Relaxed structures from a DFT study of Na on Cu's site in Cu2O (Pn-3m)

They can include metastable forms and reference structures, such as a clean host or a free molecule. Learned potentials proposed many of the starting structures, and made any amorphous part.

A periodic cell (Cu35NaO18), relaxed in r2SCAN:
54
Lattice="0 -4.2466 -8.4931 -8.4931 0 4.2466 -4.2466 8.4931 0" pbc="T T T"
Na -0.004 -4.24 -8.491
O -3.189 1.067 -7.431
Cu -4.226 -2.12 -6.378
Cu -2.124 0.011 -6.37
Cu -4.247 2.03 -6.28
Cu -6.446 4.251 -6.276
O -5.282 -1.045 -5.339
O -1.088 -1.04 -5.286
O -9.59 3.172 -5.317
O -5.307 3.181 -5.321
Cu -2.144 -2.143 -4.262
Cu -4.244 0.029 -4.267
Cu -6.365 2.129 -4.25
Cu -8.513 4.229 -4.266
Cu -4.237 4.235 -4.256
Cu -8.489 0.008 -4.247
Cu -10.545 2.034 -4.246
Cu -6.255 -2.014 -4.128
O -7.408 1.057 -3.191
O -3.205 1.093 -3.186
O -7.454 5.284 -3.206
O -7.279 -3.03 -3.035
Cu -2.232 -0.124 -2.224
Cu -4.354 6.252 -2.233
Cu -4.242 -2.122 -2.125
Cu -6.346 0.022 -2.103
Cu -8.471 2.11 -2.134
Cu -4.26 2.136 -2.114
Cu -6.385 4.226 -2.148
Cu -8.369 -2.006 -2.012
Cu -10.496 4.367 -2.025
O -5.446 7.276 -1.215
O -9.528 3.149 -1.061
O -5.323 3.191 -1.06
O -5.277 -1.036 -1.045
Cu -6.477 6.261 -0.127
Cu -8.494 0.013 0.007
Cu -4.221 0.02 0.018
Cu -10.614 2.12 -0.002
Cu -6.368 2.12 -0.001
Cu -2.192 2.217 -0.001
Cu -8.492 4.219 0.016
Cu -4.244 4.24 -0.001
Cu -10.585 6.389 0.011
O -11.639 5.285 1.036
O -7.426 1.069 1.072
O -3.145 1.076 1.07
O -7.455 5.298 1.084
Cu -6.291 -0.003 2.03
Cu -8.486 2.219 2.032
Cu -10.605 4.235 2.123
Cu -6.368 4.249 2.118
Cu -8.508 6.371 2.127
O -9.543 3.179 3.185

A periodic cell (Cu35NaO18), relaxed in r2SCAN:
54
Lattice="0 -4.2466 -8.4931 -8.4931 0 4.2466 -4.2466 8.4931 0" pbc="T T T"
Na -4.409 4.09 -8.158
O -3.197 1.038 -7.407
Cu -4.249 -2.116 -6.372
Cu -2.109 -0.011 -6.361
Cu -4.25 1.933 -6.189
Cu -6.554 4.242 -6.184
O -5.287 -1.017 -5.339
O -1.06 -1.05 -5.276
O -9.609 3.151 -5.3
O -5.305 3.186 -5.339
Cu -2.131 -2.153 -4.267
Cu -6.364 2.141 -4.253
Cu -8.523 4.221 -4.265
Cu -4.244 4.229 -4.254
Cu -6.276 -2.016 -4.168
Cu -8.493 0.01 -4.237
Cu -4.238 0.029 -4.247
Cu -10.556 2.008 -4.226
Cu -2.134 2.121 -4.246
O -7.407 1.07 -3.191
O -3.193 1.085 -3.163
O -7.458 5.287 -3.214
O -7.287 -3.038 -3.074
Cu -2.191 -0.109 -2.204
Cu -4.33 6.268 -2.218
Cu -4.246 -2.117 -2.134
Cu -6.351 0.031 -2.099
Cu -8.482 2.116 -2.135
Cu -4.259 2.129 -2.1
Cu -6.395 4.23 -2.146
Cu -8.333 -1.988 -2.026
Cu -10.483 4.391 -2.044
O -5.415 7.288 -1.19
O -9.55 3.152 -1.068
O -5.336 3.186 -1.061
O -5.286 -1.039 -1.049
Cu -6.505 6.237 -0.184
Cu -8.486 0.014 0.028
Cu -4.239 0.015 0.024
Cu -6.376 2.121 0.012
Cu -2.213 2.213 0.023
Cu -8.512 4.212 0.017
Cu -4.253 4.225 0.008
Cu -10.594 6.383 0.008
O -11.644 5.276 1.037
O -7.43 1.078 1.097
O -3.171 1.066 1.087
O -7.471 5.306 1.065
Cu -6.337 -0.013 2.081
Cu -8.5 2.189 2.087
Cu -10.617 4.227 2.134
Cu -6.373 4.272 2.107
Cu -8.521 6.375 2.123
O -9.562 3.177 3.211

A periodic cell (Cu79NaO40), relaxed in r2SCAN:
120
Lattice="4.2466 8.4931 8.4931 8.4931 -4.2466 8.4931 4.2466 8.4931 -8.4931" pbc="T T T"
Cu 6.376 6.366 -4.236
Cu 4.247 8.488 -4.244
Cu 6.389 10.629 -4.22
O 5.312 5.303 -3.181
O 5.309 9.551 -3.184
Cu 6.374 4.249 -2.116
Cu 2.135 4.26 -2.129
Cu 4.255 6.372 -2.124
Cu 8.487 6.373 -2.128
Cu 6.369 8.494 -2.122
Cu 8.496 10.616 -2.116
O 3.222 3.223 -1.075
O 7.437 7.44 -1.064
O 7.426 11.669 -1.059
Cu 4.277 4.273 0.001
Cu 8.502 4.252 0.006
Na 12.735 4.252 0.007
Cu 6.383 6.381 0.002
Cu 10.545 6.454 0
Cu 4.248 8.492 -0.001
Cu 8.491 8.504 -0.002
Cu 6.367 10.609 0.001
Cu 8.488 12.733 0.001
Cu 2.236 2.232 0.113
O 5.311 1.051 1.048
O 5.333 5.325 1.074
O 9.577 5.312 1.063
O 5.304 9.553 1.063
O 9.548 9.565 1.061
O 9.546 13.805 1.062
O 1.216 1.212 1.212
Cu 4.281 2.131 2.131
Cu 8.486 2.111 2.123
Cu 6.385 4.246 2.124
Cu 2.146 4.275 2.138
Cu 4.255 6.378 2.125
Cu 8.504 6.371 2.118
Cu 6.371 8.495 2.12
Cu 10.605 8.507 2.126
Cu 8.486 10.619 2.126
Cu 10.607 12.735 2.117
Cu 2.238 0.112 2.228
Cu 10.544 4.247 2.205
Cu 12.855 6.477 2.231
Cu 8.49 14.777 2.207
O 3.219 -1.08 3.217
O 3.201 3.187 3.189
O 7.442 3.183 3.186
O 11.68 3.182 3.179
O 7.44 7.435 3.172
O 11.643 7.45 3.206
O 7.431 11.679 3.192
O 11.664 11.665 3.17
Cu 8.493 0 4.239
Cu 6.381 2.121 4.246
Cu 10.62 2.122 4.245
Cu 4.27 4.235 4.237
Cu 6.385 6.368 4.232
Cu 4.249 8.496 4.243
Cu 8.491 8.495 4.242
Cu 6.369 10.616 4.247
Cu 10.608 10.615 4.246
Cu 12.718 12.738 4.225
Cu 4.273 -0.002 4.268
Cu 8.497 4.243 4.251
Cu 10.604 6.369 4.261
Cu 12.72 8.501 4.255
Cu 8.496 12.737 4.252
O 5.327 1.071 5.323
O 9.557 1.059 5.299
O 5.347 5.285 5.287
O 9.548 5.304 5.321
O 13.789 9.549 5.303
O 5.309 9.557 5.313
O 9.548 9.554 5.306
O 13.772 13.814 5.277
Cu 8.499 -2.039 6.287
Cu 4.141 6.262 6.265
Cu 6.441 8.491 6.29
Cu 14.754 12.621 6.264
Cu 6.383 0 6.377
Cu 8.503 2.118 6.367
Cu 6.385 4.228 6.368
Cu 10.618 4.243 6.372
Cu 8.483 6.367 6.375
Cu 12.734 6.358 6.367
Cu 10.604 8.49 6.369
Cu 14.844 8.461 6.354
Cu 8.503 10.625 6.368
Cu 12.709 10.605 6.361
O 15.78 11.527 7.284
O 7.442 -1.069 7.432
O 7.442 3.171 7.434
O 11.684 3.185 7.428
O 7.409 7.425 7.43
O 11.657 7.411 7.418
O 11.678 11.685 7.443
Cu 14.755 10.505 8.376
Cu 8.501 0.003 8.492
Cu 6.371 2.121 8.494
Cu 10.623 2.128 8.491
Cu 8.498 4.233 8.495
Cu 6.438 6.286 8.495
Cu 10.605 6.356 8.49
Cu 8.485 8.485 8.485
Cu 12.712 8.464 8.491
Cu 10.617 10.615 8.492
O 9.564 1.068 9.551
O 9.552 5.297 9.556
O 13.768 9.516 9.565
Cu 8.494 2.12 10.608
Cu 10.62 4.242 10.614
Cu 8.503 6.363 10.621
Cu 12.734 6.366 10.616
Cu 10.614 8.487 10.607
Cu 14.854 8.478 10.619
O 11.68 3.185 11.677
O 11.677 7.433 11.674
Cu 10.601 2.107 12.712
Cu 10.614 6.37 12.729

A periodic cell (Cu35NaO18), relaxed in HSE06:
54
Lattice="0 -4.2466 -8.4931 -8.4931 0 4.2466 -4.2466 8.4931 0" pbc="T T T"
Na -0.002 -4.242 -8.491
O -3.186 1.068 -7.437
Cu -4.223 -2.118 -6.377
Cu -2.125 0.013 -6.369
Cu -4.244 2.079 -6.336
Cu -6.396 4.248 -6.325
O -5.278 -1.043 -5.339
O -1.09 -1.04 -5.286
O -9.588 3.178 -5.319
O -5.302 3.178 -5.325
Cu -2.143 -2.14 -4.255
Cu -4.244 0.027 -4.263
Cu -10.588 2.081 -4.252
Cu -6.365 2.126 -4.255
Cu -8.516 4.231 -4.26
Cu -4.23 4.237 -4.265
Cu -6.274 -2.033 -4.163
Cu -8.483 -0.001 -4.242
O -7.411 1.06 -3.191
O -3.206 1.094 -3.19
O -7.454 5.284 -3.203
O -7.279 -3.03 -3.036
Cu -2.208 -0.084 -2.205
Cu -4.319 6.277 -2.215
Cu -4.242 -2.123 -2.125
Cu -6.347 0.02 -2.107
Cu -8.472 2.109 -2.131
Cu -4.26 2.138 -2.118
Cu -6.385 4.228 -2.144
Cu -8.408 -2.029 -2.034
Cu -10.522 4.328 -2.044
O -5.448 7.277 -1.214
O -9.527 3.15 -1.057
O -5.32 3.189 -1.059
O -5.278 -1.036 -1.047
Cu -6.457 6.281 -0.088
Cu -8.501 0.011 0.015
Cu -4.217 0.017 0.011
Cu -10.613 2.122 0
Cu -6.367 2.123 0.005
Cu -2.147 2.168 0.004
Cu -8.49 4.221 0.014
Cu -4.249 4.249 -0.006
Cu -10.587 6.387 0.005
O -11.639 5.286 1.036
O -7.43 1.071 1.075
O -3.147 1.07 1.071
O -7.457 5.294 1.087
Cu -6.339 0.001 2.078
Cu -8.488 2.17 2.088
Cu -10.606 4.233 2.121
Cu -6.368 4.249 2.121
Cu -8.512 6.368 2.127
O -9.546 3.178 3.19

A periodic cell (Cu35NaO18), relaxed in DD-RSH-CAM:
54
Lattice="0 -4.2466 -8.4931 -8.4931 0 4.2466 -4.2466 8.4931 0" pbc="T T T"
Na -0.002 -4.242 -8.491
O -3.184 1.068 -7.438
Cu -4.223 -2.116 -6.375
Cu -2.123 0.012 -6.369
Cu -4.243 2.092 -6.352
Cu -6.383 4.247 -6.339
O -5.281 -1.043 -5.335
O -1.084 -1.041 -5.288
O -9.587 3.177 -5.32
O -5.302 3.177 -5.329
Cu -2.141 -2.139 -4.255
Cu -4.244 0.025 -4.263
Cu -10.6 2.093 -4.253
Cu -6.365 2.126 -4.256
Cu -8.517 4.232 -4.26
Cu -4.23 4.236 -4.267
Cu -6.283 -2.04 -4.172
Cu -8.482 -0.002 -4.242
O -7.413 1.062 -3.19
O -3.204 1.092 -3.191
O -7.453 5.284 -3.205
O -7.285 -3.037 -3.042
Cu -2.2 -0.074 -2.199
Cu -4.312 6.285 -2.207
Cu -4.242 -2.123 -2.125
Cu -6.347 0.019 -2.107
Cu -8.474 2.111 -2.13
Cu -4.258 2.136 -2.119
Cu -6.384 4.229 -2.143
Cu -10.53 4.319 -2.051
Cu -8.416 -2.038 -2.042
O -5.443 7.284 -1.207
O -9.529 3.153 -1.057
O -5.319 3.187 -1.06
O -5.278 -1.037 -1.045
Cu -6.449 6.289 -0.079
Cu -8.501 0.012 0.018
Cu -4.216 0.016 0.011
Cu -10.613 2.122 -0.001
Cu -6.367 2.123 0.006
Cu -2.135 2.156 0.005
Cu -8.49 4.222 0.013
Cu -4.25 4.25 -0.006
Cu -10.59 6.386 0.005
O -11.645 5.287 1.038
O -7.43 1.072 1.079
O -3.148 1.071 1.072
O -7.454 5.294 1.083
Cu -6.352 0.001 2.092
Cu -8.489 2.156 2.103
Cu -10.607 4.234 2.121
Cu -6.368 4.249 2.121
Cu -8.512 6.366 2.125
O -9.548 3.178 3.191
